Relaxed structures: Hf5Si3

One point defect at a time was put into Hf5Si3: Si vacancy; Hf vacancy (15-fold site); H interstitial. The perfect cell has 32 atoms. Its lattice was held, and the atoms relaxed.

A neutral Si vacancy in Hf5Si3 (P63/mcm), 32-atom cell, relaxed in PBE (VASP):
{"group": "Amm2", "cell": {"a": 11.008, "b": 13.66, "c": 7.887}, "sites": [["Hf", "2a", 0, 0, 0.7471], ["Hf", "2b", 0.5, 0, 0.7603], ["Hf", "4c", 0.2415, 0, 0.247], ["Hf", "4d", 0, 0.1271, 0.1257], ["Hf", "4e", 0.5, 0.1225, 0.1275], ["Hf", "8f", 0.1258, 0.1671, 0.4991], ["Hf", "8f", 0.2488, 0.1268, 0.8739], ["Hf", "8f", 0.3752, 0.1612, 0.4997], ["Si", "2a", 0, 0, 0.391], ["Si", "4c", 0.2496, 0, 0.6105], ["Si", "4d", 0, 0.195, 0.8039], ["Si", "4e", 0.5, 0.1978, 0.8065], ["Si", "8f", 0.2544, 0.1952, 0.1945]]}

A neutral Hf vacancy (15-fold site) in Hf5Si3 (P63/mcm), 32-atom cell, relaxed in PBE (VASP):
{"group": "Amm2", "cell": {"a": 11.008, "b": 13.66, "c": 7.887}, "sites": [["Hf", "2a", 0, 0, 0.2516], ["Hf", "4c", 0.2514, 0, 0.7503], ["Hf", "4d", 0, 0.1254, 0.873], ["Hf", "4e", 0.5, 0.1246, 0.8763], ["Hf", "8f", 0.1251, 0.1683, 0.5001], ["Hf", "8f", 0.2482, 0.1238, 0.1239], ["Hf", "8f", 0.3747, 0.1638, 0.4993], ["Si", "2a", 0, 0, 0.6059], ["Si", "2b", 0.5, 0, 0.6137], ["Si", "4c", 0.2422, 0, 0.3927], ["Si", "4d", 0, 0.1947, 0.1951], ["Si", "4e", 0.5, 0.1958, 0.197], ["Si", "8f", 0.2511, 0.1957, 0.8035]]}

A neutral H interstitial in Hf5Si3 (P63/mcm), 32-atom cell, relaxed in PBE (VASP):
{"group": "P-31m", "cell": {"a": 7.887, "c": 11.008}, "sites": [["H", "1a", 0, 0, 0], ["Hf", "2c", "1/3", "2/3", 0], ["Hf", "2d", "1/3", "2/3", 0.5], ["Hf", "4h", "1/3", "2/3", 0.2498], ["Hf", "6k", 0, 0.2528, 0.3753], ["Hf", "6k", 0, 0.2554, 0.8744], ["Si", "6k", 0, 0.39, 0.125], ["Si", "6k", 0, 0.3905, 0.6249]]}
